Crystal record: SrLa2TiO6 (R32)

This crystal was modelled from SrAl2TiO6 (R32; itself made from LaAlO3 by substitution) by replacing Al by La.

Method
Structure relaxed by PBEsol in the program VASP. Also run on that structure: r2SCAN (VASP). Relaxed separately: the machine-learned potential SevenNet-l3i5.

Computing times, on virtual CPUs of a shared server
Method | k-points | One run
PBEsol (VASP) | 7×7×7 | 4.6 min on 1 CPU
r2SCAN (VASP) | 7×7×7 | 4.7 min on 2 CPUs
SevenNet-l3i5 | n/a | under 1 s on 1 CPU
One run is the wall time to compute the 10-atom cell from scratch, at fixed geometry with those k-points, plus any analysis of its bands, orbitals and charges, which differs between methods.

A machine-learned potential finds that this structure, once disturbed, distorts and gains at least 194 meV per atom.

Structure
The crystal is trigonal (R32). Its primitive cell in fractional coordinates:
a, b, c = 6.342, 6.342, 6.342 Å; α, β, γ = 57.35°, 57.35°, 57.35°
O 0.6167 0 0.3833
O 0 0.3833 0.6167
O 0.3833 0.6167 0
O 0.7952 0.5 0.2048
O 0.2048 0.7952 0.5
O 0.5 0.2048 0.7952
La 0.7456 0.7456 0.7456
La 0.2544 0.2544 0.2544
Ti 0.5 0.5 0.5
Sr 0 0 0

Sr has 3 O at 2.33 Å; La has 6 O at 2.27 to 2.56 Å; Ti has 3 O at 1.80 Å.

Stability
At 0 K, SevenNet-l3i5 finds it unstable, with imaginary vibration at the zone centre (down to 239i cm⁻¹).

Properties
Property | Method and value
Band gap (eV) | PBEsol gives 2.23, r2SCAN gives 2.52
Formation energy (eV/atom) | PBEsol gives −3.029
Volume per atom (Å³) | PBEsol gives 16.94, SevenNet-l3i5 gives 17.62
Harmonic-mean electron mass (m_e) | PBEsol gives 0.968, r2SCAN gives 1.185
Harmonic-mean hole mass (m_e) | r2SCAN gives 3.75

In PBEsol the gap is direct; the valence edge is mainly O p.